Relaxed structures: Cs3KRb2Au3Cl3

In Cs3KRb2Au3Cl3, every Cl atom was replaced by F, Br or I. Each began in the structure of Cs3KRb2Au3Cl3, and the atoms and the lattice relaxed within its symmetry.

Cs3KRb2Au3Cl3 (Cm), relaxed in r2SCAN+D3(BJ):
{"group": "Cm", "cell": {"a": 8.279, "b": 14.338, "c": 8.536, "beta": 108.87}, "sites": [["Au", "2a", 0.2487, 0.5, 0.2772], ["Au", "4b", 0.2653, 0.1618, 0.2802], ["Cl", "2a", 0.2569, 0, 0.7461], ["Cl", "4b", 0.2435, 0.3373, 0.7428], ["Cs", "2a", 0.0005, 0, 0.0024], ["Cs", "4b", 0.0008, 0.3305, 0.002], ["K", "2a", 0.0109, 0.5, 0.5334], ["Rb", "4b", 0.0091, 0.1659, 0.5269]]}

Cs3KRb2Au3F3 (Cm), relaxed in PBEsol:
{"group": "Cm", "cell": {"a": 7.309, "b": 12.714, "c": 8.317, "beta": 106.71}, "sites": [["Au", "2a", 0.152, 0.5, 0.2775], ["Au", "4b", 0.3132, 0.1137, 0.2832], ["Cs", "2a", 0.4864, 0.5, 0.9567], ["Cs", "4b", 0.4948, 0.1816, 0.9646], ["F", "2a", 0.26, 0, 0.7643], ["F", "4b", 0.2485, 0.3356, 0.7511], ["K", "2a", 0.0355, 0.5, 0.6243], ["Rb", "4b", 0.0037, 0.1661, 0.5211]]}

Cs3KRb2Au3Br3 (Cm), relaxed in PBEsol:
{"group": "Cm", "cell": {"a": 8.488, "b": 14.701, "c": 8.605, "beta": 109.21}, "sites": [["Au", "2a", 0.2501, 0.5, 0.2744], ["Au", "4b", 0.2627, 0.1628, 0.2761], ["Br", "2a", 0.2558, 0, 0.7474], ["Br", "4b", 0.2452, 0.3365, 0.7457], ["Cs", "2a", 0.0049, 0, 0.0145], ["Cs", "4b", 0.0048, 0.3315, 0.0145], ["K", "2a", 0.0073, 0.5, 0.5222], ["Rb", "4b", 0.0054, 0.1662, 0.5159]]}

Cs3KRb2Au3I3 (Cm), relaxed in PBEsol:
{"group": "Cm", "cell": {"a": 8.798, "b": 15.239, "c": 8.823, "beta": 109.43}, "sites": [["Au", "2a", 0.2512, 0.5, 0.2745], ["Au", "4b", 0.2623, 0.1633, 0.2765], ["Cs", "2a", 0.0112, 0, 0.0312], ["Cs", "4b", 0.0102, 0.3316, 0.0315], ["I", "2a", 0.2555, 0, 0.7469], ["I", "4b", 0.2452, 0.3363, 0.7455], ["K", "2a", 0.0016, 0.5, 0.5045], ["Rb", "4b", 0.4997, 0.3339, 0.4993]]}

Cs3KRb2Au3I3 (Cm), relaxed in r2SCAN+D3(BJ):
{"group": "Cm", "cell": {"a": 8.835, "b": 15.302, "c": 8.887, "beta": 109.37}, "sites": [["Au", "2a", 0.2491, 0, 0.7226], ["Au", "4b", 0.2357, 0.3373, 0.7196], ["Cs", "2a", 0.4891, 0.5, 0.9687], ["Cs", "4b", 0.4896, 0.169, 0.9683], ["I", "2a", 0.2445, 0.5, 0.2545], ["I", "4b", 0.2559, 0.1635, 0.2572], ["K", "2a", 0.499, 0, 0.4969], ["Rb", "4b", 0.0007, 0.1659, 0.5021]]}

Cs3KRb2Au3Br3 (Cm), held on the lattice of Cs3KRb2Au3Cl3, relaxed in r2SCAN:
{"group": "Cm", "cell": {"a": 8.378, "b": 14.509, "c": 8.599, "beta": 108.96}, "sites": [["Au", "2a", 0.2483, 0.5, 0.2771], ["Au", "4b", 0.2658, 0.1618, 0.281], ["Br", "2a", 0.2566, 0, 0.7466], ["Br", "4b", 0.2433, 0.337, 0.7418], ["Cs", "2a", 0.0044, 0, 0.0147], ["Cs", "4b", 0.0051, 0.3299, 0.0145], ["K", "2a", 0.0066, 0.5, 0.5211], ["Rb", "4b", 0.005, 0.1656, 0.5144]]}

Cs3KRb2Au3Br3 (Cm), held on the lattice of Cs3KRb2Au3Cl3, relaxed in PBEsol:
{"group": "Cm", "cell": {"a": 8.252, "b": 14.292, "c": 8.486, "beta": 108.93}, "sites": [["Au", "2a", 0.2525, 0, 0.7258], ["Au", "4b", 0.2355, 0.3381, 0.7225], ["Br", "2a", 0.2436, 0.5, 0.2512], ["Br", "4b", 0.2555, 0.1634, 0.2559], ["Cs", "2a", 0.4956, 0.5, 0.9843], ["Cs", "4b", 0.4944, 0.1698, 0.9846], ["K", "2a", 0.4932, 0, 0.478], ["Rb", "4b", 0.495, 0.3343, 0.4859]]}
